Relaxed structures: Sc3AlN4

Films of Sc3AlN4 with (010) faces were cut to different thicknesses. Each has the bulk's composition, and bare surfaces. Indices refer to the conventional cell of the ordered crystal (C2/m). On the cubic axes of the simpler crystal in which Al and Sc aren't told apart, (010) is of the type {110}. The in-plane lattice was held at the bulk's, and all atoms relaxed.

The (010) surface of Sc3AlN4 (C2/m), 4.7 Å film, relaxed in PBE:
24
Lattice="5.427 0 0 -1.711 10.1876 0 0 0 16.1198" pbc="T T F"
N 4.211 1.069 6.518
Sc 1.253 2.626 6.51
Sc 2.463 7.562 6.51
N -0.495 9.119 6.518
N 2.76 3.93 6.615
Sc -0.856 5.094 6.607
N 0.956 6.258 6.615
Al 2.713 0 6.751
Sc 0 0 8.06
N 1.785 1.359 8.06
Sc 3.77 2.458 8.06
N 0.112 3.798 8.06
Al 1.858 5.094 8.06
N 3.604 6.389 8.06
Sc -0.054 7.729 8.06
N 1.931 8.829 8.06
Al 2.713 0 9.369
N 2.76 3.93 9.505
Sc -0.856 5.094 9.513
N 0.956 6.258 9.505
N 4.211 1.069 9.602
Sc 1.253 2.626 9.609
Sc 2.463 7.562 9.609
N -0.495 9.119 9.602

The (010) surface of Sc3AlN4 (C2/m), 6.2 Å film, relaxed in PBE:
32
Lattice="5.427 0 0 -1.711 10.1876 0 0 0 17.6797" pbc="T T F"
Sc 1.006 2.483 6.527
N 2.728 3.811 6.497
Sc -0.856 5.094 6.501
N 0.988 6.377 6.497
Sc 2.71 7.705 6.527
N 4.298 1.093 6.637
N -0.582 9.095 6.637
Al 2.713 0 7.01
Al 1.858 5.094 7.552
N 0.095 3.843 7.83
N 3.621 6.345 7.83
Sc 3.623 2.553 7.941
Sc 0.093 7.635 7.941
Sc 0 0 7.989
N 1.767 1.34 8.015
N 1.949 8.848 8.015
Sc 0.949 2.541 9.739
N 2.804 3.754 9.665
Sc -0.856 5.094 9.691
N 0.911 6.434 9.665
Sc 2.767 7.647 9.739
N 4.477 1.251 9.85
N -0.761 8.937 9.85
Al 2.713 0 10.127
Al 1.858 5.094 10.67
N 0.273 4.001 11.043
N 3.443 6.187 11.043
Sc 0 0 11.178
N 1.843 1.283 11.182
Sc 3.565 2.611 11.152
Sc 0.151 7.577 11.152
N 1.872 8.904 11.182

The (010) surface of Sc3AlN4 (C2/m), 7.8 Å film, relaxed in PBE:
40
Lattice="5.427 0 0 -1.711 10.1876 0 0 0 19.2396" pbc="T T F"
N 4.214 1.084 6.535
Sc 1.191 2.597 6.539
Sc 2.525 7.591 6.539
N -0.498 9.104 6.535
N 2.718 3.897 6.635
Sc -0.856 5.094 6.587
N 0.998 6.291 6.635
Al 2.713 0 6.865
Sc 0 0 7.921
N 0.069 3.808 7.949
N 3.647 6.379 7.949
Sc 3.707 2.502 7.993
Al 1.858 5.094 8.029
Sc 0.009 7.685 7.993
N 1.822 1.288 8.083
N 1.894 8.9 8.083
Al 2.713 0 9.62
N 4.472 1.233 9.62
Sc 0.992 2.541 9.62
N 2.686 3.944 9.62
Sc -0.856 5.094 9.62
N 1.03 6.244 9.62
Sc 2.724 7.647 9.62
N -0.757 8.955 9.62
N 1.822 1.288 11.157
Sc 3.707 2.502 11.247
Al 1.858 5.094 11.21
Sc 0.009 7.685 11.247
N 1.894 8.9 11.157
Sc 0 0 11.319
N 0.069 3.808 11.29
N 3.647 6.379 11.29
Al 2.713 0 12.375
N 2.718 3.897 12.604
N 0.998 6.291 12.604
N 4.214 1.084 12.705
Sc 1.191 2.597 12.7
Sc -0.856 5.094 12.652
Sc 2.525 7.591 12.7
N -0.498 9.104 12.705
